Relaxed structures: Ba3Si2As4

Films of Ba3Si2As4 with (001) faces were cut to different thicknesses. Each has the bulk's composition, and bare surfaces. The in-plane lattice was held at the bulk's, and all atoms relaxed.

The (001) surface of Ba3Si2As4 (C2/c), 6.5 Å film, relaxed in HSE06:
18
Lattice="10.01 -0.011 0 -4.6024 8.4346 0 0 0 17.4457" pbc="T T F"
As 3.921 3.985 6.96
As 0.387 2.024 7.148
Ba 7.198 2.891 7.08
Ba 4.962 7.115 7.068
Ba 3.39 0.768 7.159
Si 1.652 3.943 7.207
As -1.85 6.005 7.16
As 1.788 7.872 7.485
Si 0.408 5.891 7.677
Si 2.402 7.293 9.769
As 1.023 5.311 9.96
Si 5.761 0.806 10.239
As 7.026 2.725 10.298
Ba 4.023 3.98 10.286
As 4.661 7.178 10.285
Ba 0.215 1.858 10.365
Ba -2.152 6.069 10.378
As 3.491 0.763 10.486

The (001) surface of Ba3Si2As4 (C2/c), 6.5 Å film, relaxed in PBEsol:
18
Lattice="9.9039 -0.0003 0 -4.5447 8.3289 0 0 0 17.4457" pbc="T T F"
Ba 3.306 0.85 7.117
Ba 7.095 2.916 7.085
As 3.936 4.008 7.088
As -1.899 6.012 7.14
Ba 4.893 7.115 7.122
As 0.352 2.065 7.205
Si 1.657 3.979 7.487
Si 0.345 5.923 7.621
As 1.741 7.931 7.576
Si 2.449 7.106 9.825
As 1.053 5.098 9.869
Si 5.682 0.72 9.959
As 6.987 2.635 10.241
Ba 4.033 3.85 10.328
Ba -2.098 5.914 10.324
As 4.694 7.017 10.306
As 3.403 0.691 10.358
Ba 0.244 1.784 10.361

The (001) surface of Ba3Si2As4 (C2/c), 6.5 Å film, relaxed in r2SCAN:
18
Lattice="10.0154 -0.0137 0 -4.6071 8.4434 0 0 0 17.4457" pbc="T T F"
As 3.922 3.974 6.958
Ba 4.971 7.111 7.048
As 0.389 2.004 7.136
Ba 7.197 2.875 7.08
Ba 3.403 0.748 7.153
Si 1.651 3.922 7.179
As -1.85 5.992 7.176
As 1.794 7.855 7.458
Si 0.409 5.871 7.688
Si 2.399 7.323 9.758
As 1.015 5.339 9.987
Si 5.765 0.829 10.267
As 7.026 2.747 10.31
Ba 4.012 4.003 10.293
As 4.659 7.203 10.27
Ba 0.218 1.876 10.365
Ba -2.162 6.084 10.398
As 3.493 0.777 10.488

The (001) surface of Ba3Si2As4 (C2/c), 9.7 Å film, relaxed in HSE06:
27
Lattice="10.01 -0.011 0 -4.6024 8.4346 0 0 0 20.6754" pbc="T T F"
As 3.917 3.886 6.941
As 0.391 1.937 7.015
Ba 4.958 7.04 7.018
Ba 7.188 2.833 7.129
Si 1.644 3.838 7.081
As -1.809 5.927 7.064
Ba 3.395 0.676 7.173
As 1.803 7.774 7.389
Si 0.437 5.808 7.682
Si 2.291 7.47 9.71
As 0.978 5.463 10.031
Ba 0.207 2.009 10.338
Ba 3.964 4.059 10.338
Ba -2.244 6.144 10.338
As 4.585 7.291 10.251
As 7.018 2.832 10.424
As 3.529 0.788 10.644
Si 5.927 0.807 10.965
Si 3.526 0.147 12.993
As 5.918 0.231 13.286
Ba 0.811 5.411 13.502
Ba 4.678 7.434 13.546
Si 2.523 2.228 13.594
As -2.192 6.628 13.612
As 0.246 2.203 13.66
Ba 7.009 3.282 13.657
As 3.792 4.113 13.734

The (001) surface of Ba3Si2As4 (C2/c), 9.7 Å film, relaxed in PBEsol:
27
Lattice="9.9039 -0.0003 0 -4.5447 8.3289 0 0 0 20.6754" pbc="T T F"
As 3.908 3.863 7.022
As 0.362 1.906 7.078
As -1.843 5.879 7.098
Ba 4.906 6.995 7.051
Ba 3.342 0.697 7.196
Ba 7.087 2.811 7.166
Si 1.623 3.816 7.171
As 1.784 7.733 7.396
Si 0.398 5.779 7.707
Si 2.292 7.382 9.709
As 0.967 5.375 10.053
Ba 0.223 1.994 10.338
Ba 3.934 4.019 10.338
Ba -2.216 6.067 10.338
As 4.58 7.212 10.255
As 6.968 2.834 10.42
As 3.469 0.79 10.622
Si 5.874 0.818 10.967
Si 3.501 0.093 12.968
As 5.893 0.201 13.28
Si 2.513 2.186 13.505
Ba 0.82 5.319 13.479
Ba 4.625 7.324 13.509
As 0.224 2.159 13.598
Ba 6.963 3.226 13.625
As -2.173 6.483 13.577
As 3.789 4.082 13.653

The (001) surface of Ba3Si2As4 (C2/c), 9.7 Å film, relaxed in r2SCAN:
27
Lattice="10.0154 -0.0137 0 -4.6071 8.4434 0 0 0 20.6754" pbc="T T F"
As 3.921 3.885 6.944
As 0.392 1.931 7.013
Ba 4.961 7.045 7.005
Ba 7.189 2.821 7.123
Si 1.645 3.834 7.075
As -1.808 5.922 7.068
Ba 3.403 0.667 7.162
As 1.803 7.779 7.388
Si 0.436 5.805 7.687
Si 2.299 7.477 9.712
As 0.973 5.471 10.048
Ba 0.215 2.015 10.338
Ba 3.961 4.06 10.338
Ba -2.253 6.148 10.338
As 4.591 7.297 10.25
As 7.024 2.837 10.425
As 3.531 0.783 10.627
Si 5.936 0.812 10.963
Si 3.521 0.151 12.988
As 5.921 0.232 13.287
Ba 0.806 5.427 13.514
Si 2.519 2.234 13.601
As -2.202 6.644 13.607
Ba 4.667 7.444 13.552
As 0.239 2.21 13.662
Ba 7.013 3.285 13.671
As 3.793 4.12 13.731

The (001) surface of Ba3Si2As4 (C2/c), 12.9 Å film, relaxed in HSE06:
36
Lattice="10.01 -0.011 0 -4.6024 8.4346 0 0 0 23.9052" pbc="T T F"
As 0.4 1.945 7.016
As 3.926 3.896 6.959
Ba 4.962 7.05 6.995
Ba 7.197 2.843 7.063
Si 1.651 3.846 7.08
As -1.8 5.94 7.052
Ba 3.403 0.689 7.19
As 1.806 7.785 7.381
Si 0.447 5.817 7.666
Si 2.303 7.463 9.698
As 0.988 5.454 10.015
As 4.597 7.279 10.214
Ba 0.2 2.007 10.342
As 7.008 2.824 10.319
Ba 3.976 4.068 10.327
Ba -2.229 6.149 10.313
As 3.529 0.803 10.634
Si 5.924 0.819 10.927
Si 3.494 0.255 12.978
As 5.889 0.271 13.271
Ba 7.045 3.359 13.592
Ba 0.84 5.44 13.578
As -2.192 6.685 13.586
Ba 4.615 7.501 13.563
As 0.219 2.229 13.691
As 3.827 4.055 13.891
Si 2.512 2.045 14.207
Si 4.368 3.691 16.239
As 3.009 1.723 16.524
Ba 6.015 0.385 16.715
Si 3.165 5.662 16.825
Ba -2.382 6.666 16.842
Ba -0.147 2.459 16.91
As 6.616 3.569 16.853
As 0.89 5.612 16.946
As 4.416 7.563 16.889

The (001) surface of Ba3Si2As4 (C2/c), 12.9 Å film, relaxed in PBEsol:
36
Lattice="9.9039 -0.0003 0 -4.5447 8.3289 0 0 0 23.9052" pbc="T T F"
Ba 4.911 7.016 7.043
As 0.374 1.932 7.115
Ba 7.099 2.834 7.124
As 3.927 3.886 7.082
As -1.832 5.908 7.087
Ba 3.35 0.725 7.223
Si 1.639 3.841 7.218
As 1.791 7.767 7.416
Si 0.409 5.809 7.691
Si 2.315 7.371 9.718
As 0.987 5.35 10.028
As 4.603 7.191 10.23
As 6.968 2.821 10.344
Ba -2.197 6.066 10.319
Ba 0.226 1.985 10.371
Ba 3.948 4.023 10.375
As 3.486 0.79 10.6
Si 5.875 0.823 10.952
Si 3.444 0.248 12.954
As 5.833 0.281 13.305
Ba 0.827 5.377 13.53
Ba 4.549 7.415 13.535
Ba 6.971 3.334 13.586
As -2.193 6.579 13.561
As 0.172 2.209 13.675
As 3.787 4.049 13.877
Si 2.459 2.029 14.187
Si 4.365 3.591 16.215
As 2.984 1.633 16.489
Ba 5.97 0.346 16.682
Si 3.136 5.559 16.687
As 6.606 3.492 16.818
As 0.847 5.514 16.823
Ba -2.324 6.566 16.781
As 4.401 7.468 16.79
Ba -0.137 2.384 16.862

The (001) surface of Ba3Si2As4 (C2/c), 12.9 Å film, relaxed in r2SCAN:
36
Lattice="10.0154 -0.0137 0 -4.6071 8.4434 0 0 0 23.9052" pbc="T T F"
As 0.402 1.941 7.012
As 3.93 3.9 6.961
Ba 4.965 7.057 6.981
Ba 7.198 2.835 7.052
Si 1.653 3.844 7.072
As -1.8 5.938 7.057
Ba 3.413 0.683 7.189
As 1.807 7.791 7.381
Si 0.446 5.815 7.67
Si 2.309 7.472 9.701
As 0.983 5.462 10.032
As 4.602 7.286 10.212
Ba 0.206 2.013 10.338
As 7.011 2.826 10.314
Ba 3.971 4.07 10.332
Ba -2.239 6.154 10.314
As 3.526 0.801 10.629
Si 5.929 0.824 10.926
Si 3.494 0.249 12.98
As 5.897 0.271 13.276
Ba 7.055 3.362 13.591
Ba 0.844 5.446 13.573
As -2.195 6.689 13.591
Ba 4.61 7.502 13.567
As 0.214 2.229 13.693
As 3.833 4.053 13.873
Si 2.506 2.044 14.205
Si 4.369 3.701 16.235
As 3.009 1.724 16.524
Ba 6.01 0.389 16.717
As 6.615 3.578 16.849
Si 3.163 5.671 16.834
Ba -0.15 2.459 16.924
As 0.886 5.616 16.944
Ba -2.382 6.681 16.853
As 4.414 7.575 16.893
